Relaxed structures: Mg2TeO5

One point defect at a time was put into Mg2TeO5: Te vacancy; Mg-on-Te antisite. The perfect cell has 48 atoms. Its lattice was held, and the atoms relaxed.

Mg2TeO5 (C2/c), relaxed in HSE06:
{"group": "C2/c", "cell": {"a": 10.369, "b": 5.15, "c": 7.162, "beta": 112.4}, "sites": [["Mg", "8f", 0.136, 0.483, 0.2357], ["O", "4e", 0, 0.1774, 0.75], ["O", "8f", 0.0769, 0.3178, 0.4566], ["O", "8f", 0.1771, 0.1393, 0.1422], ["Te", "4a", 0, 0, 0]]}

Mg2TeO5 (C2/c), relaxed in r2SCAN+D3(BJ):
{"group": "C2/c", "cell": {"a": 10.306, "b": 5.135, "c": 7.157, "beta": 112.23}, "sites": [["Mg", "8f", 0.1355, 0.4843, 0.2351], ["O", "4e", 0, 0.1814, 0.75], ["O", "8f", 0.0782, 0.3192, 0.4561], ["O", "8f", 0.1782, 0.1412, 0.1421], ["Te", "4a", 0, 0, 0]]}

A neutral Te vacancy in Mg2TeO5 (C2/c), 48-atom cell, spin-polarized, relaxed in HSE06:
{"group": "P-1", "cell": {"a": 7.162, "b": 9.303, "c": 9.303, "alpha": 112.27, "beta": 102.26, "gamma": 102.26}, "sites": [["Mg", "2i", 0.2102, 0.9747, 0.2782], ["Mg", "2i", 0.2378, 0.6441, 0.6364], ["Mg", "2i", 0.2417, 0.3022, 0.9661], ["Mg", "2i", 0.2576, 0.3753, 0.3605], ["Mg", "2i", 0.2708, 0.6929, 0.0271], ["Mg", "2i", 0.2743, 0.0358, 0.687], ["O", "2i", 0.0396, 0.485, 0.3614], ["O", "2i", 0.0437, 0.1461, 0.6888], ["O", "2i", 0.0457, 0.7834, 0.0424], ["O", "2i", 0.0716, 0.1317, 0.2286], ["O", "2i", 0.1394, 0.7973, 0.5616], ["O", "2i", 0.1514, 0.4571, 0.8862], ["O", "2i", 0.2498, 0.3907, 0.6023], ["O", "2i", 0.2502, 0.7244, 0.2807], ["O", "2i", 0.2577, 0.0592, 0.9239], ["O", "2i", 0.3524, 0.1081, 0.5238], ["O", "2i", 0.3608, 0.4449, 0.2072], ["O", "2i", 0.3682, 0.7729, 0.8769], ["O", "2i", 0.4446, 0.9836, 0.1851], ["O", "2i", 0.456, 0.2972, 0.8402], ["O", "2i", 0.459, 0.6391, 0.5242], ["Te", "1d", 0.5, 0, 0], ["Te", "2i", 0.0015, 0.3302, 0.664], ["Te", "2i", 0.499, 0.3302, 0.6582]]}

A neutral Te vacancy in Mg2TeO5 (C2/c), 48-atom cell, spin-polarized, relaxed in PBEsol:
{"group": "P-1", "cell": {"a": 7.204, "b": 9.338, "c": 9.338, "alpha": 112.28, "beta": 102.3, "gamma": 102.3}, "sites": [["Mg", "2i", 0.2072, 0.9802, 0.2789], ["Mg", "2i", 0.2381, 0.6444, 0.6376], ["Mg", "2i", 0.2459, 0.298, 0.9684], ["Mg", "2i", 0.2546, 0.3735, 0.3603], ["Mg", "2i", 0.2633, 0.6975, 0.032], ["Mg", "2i", 0.2802, 0.0367, 0.694], ["O", "2i", 0.0404, 0.4854, 0.3624], ["O", "2i", 0.0418, 0.7918, 0.0499], ["O", "2i", 0.047, 0.1463, 0.6911], ["O", "2i", 0.0628, 0.1384, 0.252], ["O", "2i", 0.1347, 0.7981, 0.5636], ["O", "2i", 0.1538, 0.4588, 0.8917], ["O", "2i", 0.2505, 0.7289, 0.2835], ["O", "2i", 0.2515, 0.3959, 0.6046], ["O", "2i", 0.2641, 0.0604, 0.9252], ["O", "2i", 0.3485, 0.1066, 0.525], ["O", "2i", 0.3576, 0.4436, 0.2082], ["O", "2i", 0.3607, 0.7699, 0.8775], ["O", "2i", 0.4437, 0.988, 0.1898], ["O", "2i", 0.4605, 0.2982, 0.8424], ["O", "2i", 0.4609, 0.6413, 0.5275], ["Te", "1d", 0.5, 0, 0], ["Te", "2i", 0.0049, 0.3326, 0.6681], ["Te", "2i", 0.4993, 0.3303, 0.6582]]}

A neutral Te vacancy in Mg2TeO5 (C2/c), 48-atom cell, spin-polarized, relaxed in r2SCAN:
{"group": "P-1", "cell": {"a": 7.182, "b": 9.305, "c": 9.305, "alpha": 112.34, "beta": 102.22, "gamma": 102.22}, "sites": [["Mg", "2i", 0.2101, 0.9747, 0.2781], ["Mg", "2i", 0.2363, 0.6434, 0.6359], ["Mg", "2i", 0.2416, 0.2997, 0.967], ["Mg", "2i", 0.2587, 0.3759, 0.361], ["Mg", "2i", 0.2688, 0.6932, 0.0283], ["Mg", "2i", 0.2758, 0.0361, 0.6897], ["O", "2i", 0.0407, 0.4853, 0.3616], ["O", "2i", 0.0449, 0.1449, 0.6894], ["O", "2i", 0.0453, 0.7856, 0.0425], ["O", "2i", 0.0756, 0.1346, 0.2335], ["O", "2i", 0.137, 0.798, 0.5631], ["O", "2i", 0.1512, 0.4568, 0.8881], ["O", "2i", 0.2503, 0.7271, 0.2807], ["O", "2i", 0.2504, 0.3925, 0.6025], ["O", "2i", 0.2617, 0.0617, 0.927], ["O", "2i", 0.3512, 0.1066, 0.5238], ["O", "2i", 0.3602, 0.4446, 0.207], ["O", "2i", 0.364, 0.7713, 0.8763], ["O", "2i", 0.4456, 0.9853, 0.1875], ["O", "2i", 0.4566, 0.2975, 0.8416], ["O", "2i", 0.4586, 0.6398, 0.5252], ["Te", "1d", 0.5, 0, 0], ["Te", "2i", 0.0024, 0.3299, 0.6647], ["Te", "2i", 0.4989, 0.3297, 0.6583]]}

A neutral Te vacancy in Mg2TeO5 (C2/c), 48-atom cell, spin-polarized, relaxed in r2SCAN+D3(BJ):
{"group": "P-1", "cell": {"a": 7.157, "b": 9.267, "c": 9.267, "alpha": 112.43, "beta": 102.15, "gamma": 102.15}, "sites": [["Mg", "2i", 0.2093, 0.9747, 0.2776], ["Mg", "2i", 0.2362, 0.643, 0.636], ["Mg", "2i", 0.2415, 0.2989, 0.9672], ["Mg", "2i", 0.258, 0.3746, 0.3601], ["Mg", "2i", 0.2692, 0.6933, 0.0286], ["Mg", "2i", 0.2762, 0.036, 0.6899], ["O", "2i", 0.0411, 0.4849, 0.3612], ["O", "2i", 0.0451, 0.7857, 0.0411], ["O", "2i", 0.0452, 0.144, 0.689], ["O", "2i", 0.0721, 0.1333, 0.2313], ["O", "2i", 0.1362, 0.7981, 0.5639], ["O", "2i", 0.1505, 0.4566, 0.889], ["O", "2i", 0.2503, 0.3927, 0.6023], ["O", "2i", 0.2506, 0.7279, 0.2808], ["O", "2i", 0.2599, 0.0606, 0.9273], ["O", "2i", 0.3509, 0.1058, 0.5231], ["O", "2i", 0.3605, 0.4443, 0.207], ["O", "2i", 0.3655, 0.7705, 0.8762], ["O", "2i", 0.4459, 0.9855, 0.1883], ["O", "2i", 0.456, 0.2978, 0.8419], ["O", "2i", 0.4592, 0.6407, 0.5264], ["Te", "1d", 0.5, 0, 0], ["Te", "2i", 0.0024, 0.3297, 0.6648], ["Te", "2i", 0.4987, 0.3294, 0.658]]}

A neutral Mg-on-Te antisite in Mg2TeO5 (C2/c), 48-atom cell, spin-polarized, relaxed in HSE06:
{"group": "P-1", "cell": {"a": 7.162, "b": 9.303, "c": 9.303, "alpha": 112.27, "beta": 102.26, "gamma": 102.26}, "sites": [["Mg", "1a", 0, 0, 0], ["Mg", "2i", 0.231, 0.6477, 0.6336], ["Mg", "2i", 0.2456, 0.9788, 0.3044], ["Mg", "2i", 0.2492, 0.3053, 0.9701], ["Mg", "2i", 0.2668, 0.6999, 0.0279], ["Mg", "2i", 0.2709, 0.3835, 0.371], ["Mg", "2i", 0.2714, 0.0373, 0.7039], ["O", "2i", 0.0359, 0.7963, 0.0309], ["O", "2i", 0.0388, 0.149, 0.7068], ["O", "2i", 0.0438, 0.4873, 0.3636], ["O", "2i", 0.1336, 0.8002, 0.5551], ["O", "2i", 0.1497, 0.1424, 0.2405], ["O", "2i", 0.1502, 0.4622, 0.8907], ["O", "2i", 0.2506, 0.7256, 0.2765], ["O", "2i", 0.2507, 0.3905, 0.6081], ["O", "2i", 0.264, 0.0634, 0.9398], ["O", "2i", 0.3447, 0.7756, 0.8705], ["O", "2i", 0.3572, 0.1086, 0.5417], ["O", "2i", 0.3602, 0.444, 0.2075], ["O", "2i", 0.4489, 0.9784, 0.1872], ["O", "2i", 0.4557, 0.6403, 0.5182], ["O", "2i", 0.4603, 0.3058, 0.8504], ["Te", "1d", 0.5, 0, 0], ["Te", "2i", 0.0024, 0.3325, 0.67], ["Te", "2i", 0.4995, 0.3322, 0.6661]]}

A neutral Mg-on-Te antisite in Mg2TeO5 (C2/c), 48-atom cell, spin-polarized, relaxed in PBEsol:
{"group": "P-1", "cell": {"a": 7.204, "b": 9.338, "c": 9.338, "alpha": 112.28, "beta": 102.3, "gamma": 102.3}, "sites": [["Mg", "1a", 0, 0, 0], ["Mg", "2i", 0.2333, 0.6461, 0.6345], ["Mg", "2i", 0.2349, 0.9823, 0.2961], ["Mg", "2i", 0.2454, 0.3035, 0.9699], ["Mg", "2i", 0.2582, 0.7, 0.0313], ["Mg", "2i", 0.2682, 0.3802, 0.368], ["Mg", "2i", 0.2732, 0.0367, 0.7019], ["O", "2i", 0.0398, 0.8048, 0.0445], ["O", "2i", 0.0408, 0.1469, 0.7037], ["O", "2i", 0.0438, 0.4848, 0.3635], ["O", "2i", 0.134, 0.7996, 0.5572], ["O", "2i", 0.1412, 0.1449, 0.2368], ["O", "2i", 0.1496, 0.4618, 0.8924], ["O", "2i", 0.2508, 0.3951, 0.6082], ["O", "2i", 0.252, 0.7287, 0.2776], ["O", "2i", 0.2635, 0.0635, 0.9376], ["O", "2i", 0.3436, 0.7735, 0.8737], ["O", "2i", 0.3507, 0.1068, 0.5372], ["O", "2i", 0.3594, 0.4437, 0.2067], ["O", "2i", 0.4529, 0.985, 0.1918], ["O", "2i", 0.4561, 0.6401, 0.5202], ["O", "2i", 0.4608, 0.3025, 0.8504], ["Te", "1d", 0.5, 0, 0], ["Te", "2i", 0.0012, 0.3341, 0.6699], ["Te", "2i", 0.498, 0.3313, 0.6647]]}

A neutral Mg-on-Te antisite in Mg2TeO5 (C2/c), 48-atom cell, spin-polarized, relaxed in r2SCAN:
{"group": "P-1", "cell": {"a": 7.182, "b": 9.305, "c": 9.305, "alpha": 112.34, "beta": 102.22, "gamma": 102.22}, "sites": [["Mg", "1a", 0, 0, 0], ["Mg", "2i", 0.2316, 0.6469, 0.6342], ["Mg", "2i", 0.2412, 0.9793, 0.3004], ["Mg", "2i", 0.247, 0.3039, 0.9702], ["Mg", "2i", 0.2646, 0.6997, 0.0299], ["Mg", "2i", 0.2704, 0.3826, 0.3703], ["Mg", "2i", 0.2719, 0.037, 0.7032], ["O", "2i", 0.0394, 0.8003, 0.0372], ["O", "2i", 0.0399, 0.1476, 0.7058], ["O", "2i", 0.0444, 0.486, 0.3633], ["O", "2i", 0.1328, 0.8002, 0.5565], ["O", "2i", 0.1467, 0.1437, 0.2394], ["O", "2i", 0.1494, 0.462, 0.892], ["O", "2i", 0.2509, 0.3931, 0.6081], ["O", "2i", 0.2515, 0.7275, 0.277], ["O", "2i", 0.2635, 0.0643, 0.9402], ["O", "2i", 0.343, 0.7744, 0.872], ["O", "2i", 0.3541, 0.1073, 0.5394], ["O", "2i", 0.3599, 0.4437, 0.2071], ["O", "2i", 0.4518, 0.982, 0.1902], ["O", "2i", 0.4557, 0.6406, 0.5197], ["O", "2i", 0.4596, 0.3044, 0.8505], ["Te", "1d", 0.5, 0, 0], ["Te", "2i", 0.002, 0.3332, 0.67], ["Te", "2i", 0.4986, 0.3316, 0.6653]]}

A neutral Mg-on-Te antisite in Mg2TeO5 (C2/c), 48-atom cell, spin-polarized, relaxed in r2SCAN+D3(BJ):
{"group": "P-1", "cell": {"a": 7.157, "b": 9.267, "c": 9.267, "alpha": 112.43, "beta": 102.15, "gamma": 102.15}, "sites": [["Mg", "1a", 0, 0, 0], ["Mg", "2i", 0.2314, 0.6466, 0.6342], ["Mg", "2i", 0.2406, 0.9788, 0.3004], ["Mg", "2i", 0.2465, 0.3035, 0.9703], ["Mg", "2i", 0.2648, 0.6995, 0.0302], ["Mg", "2i", 0.2705, 0.3824, 0.3704], ["Mg", "2i", 0.2717, 0.0369, 0.7033], ["O", "2i", 0.0398, 0.8002, 0.0367], ["O", "2i", 0.0404, 0.147, 0.7052], ["O", "2i", 0.0446, 0.4854, 0.3629], ["O", "2i", 0.1315, 0.8002, 0.5573], ["O", "2i", 0.1459, 0.1435, 0.2399], ["O", "2i", 0.1487, 0.4619, 0.8927], ["O", "2i", 0.2512, 0.3939, 0.6082], ["O", "2i", 0.2516, 0.7282, 0.2772], ["O", "2i", 0.263, 0.0643, 0.9403], ["O", "2i", 0.3435, 0.7738, 0.872], ["O", "2i", 0.3541, 0.1067, 0.5393], ["O", "2i", 0.3599, 0.4432, 0.2071], ["O", "2i", 0.4521, 0.9827, 0.191], ["O", "2i", 0.4556, 0.6413, 0.5206], ["O", "2i", 0.4595, 0.3052, 0.8513], ["Te", "1d", 0.5, 0, 0], ["Te", "2i", 0.0022, 0.3331, 0.67], ["Te", "2i", 0.4986, 0.3316, 0.6652]]}
